Relaxed structures: TaMoSe4

In TaMoSe4, one Ta atom in 4 was replaced by Nb or Bi. All runs used one cell of 24 atoms, in which the atoms and the lattice relaxed.

Bi substituting for Ta in TaMoSe4 (P-6m2), 1 in 4, relaxed in rev-vdW-DF2 (VASP):
{"group": "P-6m2", "cell": {"a": 6.883, "c": 12.977}, "sites": [["Bi", "1a", 0, 0, 0], ["Mo", "1d", "1/3", "2/3", 0.5], ["Mo", "3k", 0.3333, 0.1667, 0.5], ["Se", "2g", 0, 0, 0.3742], ["Se", "2h", "1/3", "2/3", 0.1253], ["Se", "6n", 0.0004, 0.5002, 0.3744], ["Se", "6n", 0.3607, 0.1804, 0.1392], ["Ta", "3j", 0.5083, 0.0166, 0]]}
